Relaxed structures: ZrFeP

In ZrFeP, a fraction x of the Zr atoms was replaced by Nb. Every composition used one cell of 12 atoms with 4 of these sites, and the atoms and the lattice relaxed.

ZrFeP (Pnma), relaxed in r2SCAN (our DFT code):
{"group": "Pnma", "cell": {"a": 6.306, "b": 3.75, "c": 7.007}, "sites": [["Fe", "4c", 0.1445, 0.25, 0.4373], ["P", "4c", 0.2161, 0.75, 0.6093], ["Zr", "4c", 0.0121, 0.25, 0.8124]]}

ZrFeP (Pnma), relaxed in PBEsol (our DFT code):
{"group": "Pnma", "cell": {"a": 6.257, "b": 3.721, "c": 6.983}, "sites": [["Fe", "4c", 0.1456, 0.25, 0.4375], ["P", "4c", 0.2163, 0.75, 0.6112], ["Zr", "4c", 0.0137, 0.25, 0.8142]]}

ZrFeP (Pnma), relaxed in LDA (VASP):
{"group": "Pnma", "cell": {"a": 6.232, "b": 3.707, "c": 6.936}, "sites": [["Fe", "4c", 0.1456, 0.25, 0.4369], ["P", "4c", 0.2163, 0.75, 0.6108], ["Zr", "4c", 0.0129, 0.25, 0.8136]]}

ZrFeP (Pnma), relaxed in mBEEF (VASP):
{"group": "Pnma", "cell": {"a": 6.279, "b": 3.736, "c": 6.963}, "sites": [["Fe", "4c", 0.1433, 0.25, 0.4375], ["P", "4c", 0.217, 0.75, 0.6094], ["Zr", "4c", 0.0115, 0.25, 0.8116]]}

ZrFeP (Pnma), relaxed in HISS (our DFT code):
{"group": "Pnma", "cell": {"a": 6.27, "b": 3.746, "c": 6.882}, "sites": [["Fe", "4c", 0.1384, 0.25, 0.4359], ["P", "4c", 0.2174, 0.75, 0.6049], ["Zr", "4c", 0.0069, 0.25, 0.8064]]}

ZrFeP (Pnma), relaxed in HSE06 (our DFT code):
{"group": "Pnma", "cell": {"a": 6.29, "b": 3.742, "c": 6.922}, "sites": [["Fe", "4c", 0.1405, 0.25, 0.4362], ["P", "4c", 0.2168, 0.75, 0.6072], ["Zr", "4c", 0.0089, 0.25, 0.8089]]}

ZrFeP (Pnma), relaxed in WC (SIESTA):
{"group": "Pnma", "cell": {"a": 6.273, "b": 3.734, "c": 7.009}, "sites": [["Fe", "4c", 0.1459, 0.25, 0.4375], ["P", "4c", 0.2171, 0.75, 0.6119], ["Zr", "4c", 0.0142, 0.25, 0.8145]]}

Zr3NbFe4P4 (Pm), relaxed in PBEsol (our DFT code):
{"group": "Pm", "cell": {"a": 6.213, "b": 3.679, "c": 6.959, "beta": 90.19}, "sites": [["Fe", "1a", 0.147, 0, 0.4402], ["Fe", "1a", 0.6434, 0, 0.0567], ["Fe", "1b", 0.3559, 0.5, 0.935], ["Fe", "1b", 0.8554, 0.5, 0.565], ["Nb", "1a", 0.5149, 0, 0.6808], ["P", "1a", 0.2826, 0, 0.1123], ["P", "1a", 0.7822, 0, 0.3945], ["P", "1b", 0.2229, 0.5, 0.615], ["P", "1b", 0.7123, 0.5, 0.8828], ["Zr", "1a", 0.0147, 0, 0.8144], ["Zr", "1b", 0.4857, 0.5, 0.3179], ["Zr", "1b", 0.9833, 0.5, 0.1854]]}

Zr3NbFe4P4 (Pm), relaxed in mBEEF (VASP):
{"group": "Pm", "cell": {"a": 6.232, "b": 3.688, "c": 6.935, "beta": 90.16}, "sites": [["Fe", "1a", 0.1433, 0, 0.4396], ["Fe", "1a", 0.6415, 0, 0.0557], ["Fe", "1b", 0.3581, 0.5, 0.9344], ["Fe", "1b", 0.8583, 0.5, 0.5664], ["Nb", "1a", 0.5126, 0, 0.6818], ["P", "1a", 0.2825, 0, 0.1105], ["P", "1a", 0.7811, 0, 0.3971], ["P", "1b", 0.2245, 0.5, 0.6135], ["P", "1b", 0.7122, 0.5, 0.884], ["Zr", "1a", 0.0128, 0, 0.8118], ["Zr", "1b", 0.4881, 0.5, 0.3164], ["Zr", "1b", 0.9849, 0.5, 0.1888]]}

Zr3NbFe4P4 (Pm), relaxed in HSE06 (our DFT code):
{"group": "Pm", "cell": {"a": 6.231, "b": 3.698, "c": 6.912, "beta": 90.1}, "sites": [["Fe", "1a", 0.1402, 0, 0.44], ["Fe", "1a", 0.6454, 0, 0.0512], ["Fe", "1b", 0.3586, 0.5, 0.9357], ["Fe", "1b", 0.86, 0.5, 0.5711], ["Nb", "1a", 0.5095, 0, 0.6794], ["P", "1a", 0.283, 0, 0.1071], ["P", "1a", 0.7807, 0, 0.4008], ["P", "1b", 0.2264, 0.5, 0.6124], ["P", "1b", 0.7074, 0.5, 0.8822], ["Zr", "1a", 0.0103, 0, 0.8099], ["Zr", "1b", 0.4908, 0.5, 0.3154], ["Zr", "1b", 0.9877, 0.5, 0.1947]]}

ZrNbFe2P2 (Pmn21), relaxed in PBEsol (our DFT code):
{"group": "Pmn2_1", "cell": {"a": 3.631, "b": 6.174, "c": 6.937}, "sites": [["Fe", "2a", 0, 0.3954, 0.0626], ["Fe", "2a", 0, 0.8924, 0.4397], ["Nb", "2a", 0, 0.7683, 0.8196], ["P", "2a", 0, 0.0359, 0.1125], ["P", "2a", 0, 0.5262, 0.3838], ["Zr", "2a", 0, 0.2656, 0.6818]]}

ZrNbFe2P2 (Pmn21), relaxed in LDA (VASP):
{"group": "Pmn2_1", "cell": {"a": 3.62, "b": 6.156, "c": 6.907}, "sites": [["Fe", "2a", 0, 0.3954, 0.0627], ["Fe", "2a", 0, 0.8921, 0.4392], ["Nb", "2a", 0, 0.768, 0.8195], ["P", "2a", 0, 0.0359, 0.112], ["P", "2a", 0, 0.5268, 0.3843], ["Zr", "2a", 0, 0.2652, 0.6823]]}

ZrNbFe2P2 (Pmn21), relaxed in mBEEF (VASP):
{"group": "Pmn2_1", "cell": {"a": 3.635, "b": 6.19, "c": 6.909}, "sites": [["Fe", "2a", 0, 0.3922, 0.064], ["Fe", "2a", 0, 0.8904, 0.439], ["Nb", "2a", 0, 0.7665, 0.8175], ["P", "2a", 0, 0.0353, 0.1106], ["P", "2a", 0, 0.5258, 0.3854], ["Zr", "2a", 0, 0.2634, 0.6835]]}

ZrNbFe2P2 (Pmn21), relaxed in HISS (our DFT code):
{"group": "Pmn2_1", "cell": {"a": 3.64, "b": 6.174, "c": 6.822}, "sites": [["Fe", "2a", 0, 0.3885, 0.066], ["Fe", "2a", 0, 0.8884, 0.438], ["Nb", "2a", 0, 0.7632, 0.8134], ["P", "2a", 0, 0.0343, 0.1066], ["P", "2a", 0, 0.5267, 0.3892], ["Zr", "2a", 0, 0.259, 0.6868]]}

ZrNbFe2P2 (Pmn21), relaxed in HSE06 (our DFT code):
{"group": "Pmn2_1", "cell": {"a": 3.644, "b": 6.195, "c": 6.874}, "sites": [["Fe", "2a", 0, 0.3905, 0.0644], ["Fe", "2a", 0, 0.8896, 0.4388], ["Nb", "2a", 0, 0.7645, 0.8156], ["P", "2a", 0, 0.0353, 0.1083], ["P", "2a", 0, 0.5266, 0.3875], ["Zr", "2a", 0, 0.2609, 0.6854]]}

ZrNbFe2P2 (Pmn21), relaxed in WC (SIESTA):
{"group": "Pmn2_1", "cell": {"a": 3.644, "b": 6.192, "c": 6.965}, "sites": [["Fe", "2a", 0, 0.3953, 0.0627], ["Fe", "2a", 0, 0.8924, 0.4396], ["Nb", "2a", 0, 0.7688, 0.8197], ["P", "2a", 0, 0.035, 0.1131], ["P", "2a", 0, 0.5256, 0.3833], ["Zr", "2a", 0, 0.2662, 0.6816]]}

ZrNb3Fe4P4 (Pm), relaxed in PBEsol (our DFT code):
{"group": "Pm", "cell": {"a": 6.131, "b": 3.596, "c": 6.904, "beta": 90.29}, "sites": [["Fe", "1a", 0.143, 0, 0.4416], ["Fe", "1a", 0.6423, 0, 0.059], ["Fe", "1b", 0.3602, 0.5, 0.9362], ["Fe", "1b", 0.8557, 0.5, 0.5651], ["Nb", "1a", 0.0197, 0, 0.8198], ["Nb", "1a", 0.5184, 0, 0.6778], ["Nb", "1b", 0.4795, 0.5, 0.3229], ["P", "1a", 0.284, 0, 0.1134], ["P", "1a", 0.7747, 0, 0.387], ["P", "1b", 0.2203, 0.5, 0.6172], ["P", "1b", 0.7205, 0.5, 0.8791], ["Zr", "1b", 0.9817, 0.5, 0.181]]}

ZrNb3Fe4P4 (Pm), relaxed in mBEEF (VASP):
{"group": "Pm", "cell": {"a": 6.138, "b": 3.596, "c": 6.873, "beta": 90.31}, "sites": [["Fe", "1a", 0.1412, 0, 0.4408], ["Fe", "1a", 0.6404, 0, 0.0595], ["Fe", "1b", 0.3618, 0.5, 0.9351], ["Fe", "1b", 0.8582, 0.5, 0.567], ["Nb", "1a", 0.018, 0, 0.8178], ["Nb", "1a", 0.5163, 0, 0.6786], ["Nb", "1b", 0.4809, 0.5, 0.3218], ["P", "1a", 0.2843, 0, 0.1113], ["P", "1a", 0.7743, 0, 0.3886], ["P", "1b", 0.2208, 0.5, 0.6161], ["P", "1b", 0.7203, 0.5, 0.8806], ["Zr", "1b", 0.9836, 0.5, 0.1828]]}

ZrNb3Fe4P4 (Pm), relaxed in HSE06 (our DFT code):
{"group": "Pm", "cell": {"a": 6.143, "b": 3.603, "c": 6.845, "beta": 90.34}, "sites": [["Fe", "1a", 0.1404, 0, 0.4398], ["Fe", "1a", 0.6398, 0, 0.0603], ["Fe", "1b", 0.3628, 0.5, 0.9357], ["Fe", "1b", 0.8595, 0.5, 0.5667], ["Nb", "1a", 0.0158, 0, 0.8163], ["Nb", "1a", 0.5141, 0, 0.6798], ["Nb", "1b", 0.4824, 0.5, 0.3205], ["P", "1a", 0.285, 0, 0.1088], ["P", "1a", 0.7745, 0, 0.39], ["P", "1b", 0.22, 0.5, 0.6146], ["P", "1b", 0.7194, 0.5, 0.8829], ["Zr", "1b", 0.9862, 0.5, 0.1847]]}

NbFeP (Pnma), relaxed in r2SCAN (our DFT code):
{"group": "Pnma", "cell": {"a": 6.12, "b": 3.576, "c": 6.893}, "sites": [["Fe", "4c", 0.1406, 0.25, 0.4372], ["Nb", "4c", 0.0201, 0.25, 0.8226], ["P", "4c", 0.2208, 0.75, 0.6172]]}

NbFeP (Pnma), relaxed in LDA (VASP):
{"group": "Pnma", "cell": {"a": 6.075, "b": 3.552, "c": 6.862}, "sites": [["Fe", "4c", 0.1413, 0.25, 0.4378], ["Nb", "4c", 0.0214, 0.25, 0.8231], ["P", "4c", 0.2211, 0.75, 0.6179]]}

NbFeP (Pnma), relaxed in mBEEF (VASP):
{"group": "Pnma", "cell": {"a": 6.085, "b": 3.556, "c": 6.843}, "sites": [["Fe", "4c", 0.14, 0.25, 0.4368], ["Nb", "4c", 0.0199, 0.25, 0.8223], ["P", "4c", 0.2215, 0.75, 0.6172]]}

NbFeP (Pnma), relaxed in HISS (our DFT code):
{"group": "Pnma", "cell": {"a": 6.061, "b": 3.555, "c": 6.77}, "sites": [["Fe", "4c", 0.1384, 0.25, 0.4357], ["Nb", "4c", 0.0161, 0.25, 0.82], ["P", "4c", 0.22, 0.75, 0.6141]]}

NbFeP (Pnma), relaxed in HSE06 (our DFT code):
{"group": "Pnma", "cell": {"a": 6.088, "b": 3.566, "c": 6.815}, "sites": [["Fe", "4c", 0.1391, 0.25, 0.4364], ["Nb", "4c", 0.0175, 0.25, 0.8208], ["P", "4c", 0.2205, 0.75, 0.6152]]}
